Relaxed structures: BaZrS3

In BaZrS3, every Zr atom was replaced by Ti, Mo or Sn. Each began in the structure of BaZrS3, and the atoms and the lattice relaxed within its symmetry.

BaTiS3 (P63/mmc), unstable to distortion according to a learned potential, relaxed in PBEsol (GPAW):
{"group": "P6_3/mmc", "cell": {"a": 6.654, "c": 5.732}, "sites": [["Ba", "2d", "1/3", "2/3", 0.75], ["S", "6h", 0.1685, 0.337, 0.25], ["Ti", "2a", 0, 0, 0]]}

BaTiS3 (P63/mmc), held on the lattice of BaZrS3, relaxed in PBEsol (GPAW):
{"group": "P6_3/mmc", "cell": {"a": 6.778, "c": 6.143}, "sites": [["Ba", "2d", "1/3", "2/3", 0.75], ["S", "6h", 0.163, 0.3259, 0.25], ["Ti", "2a", 0, 0, 0]]}
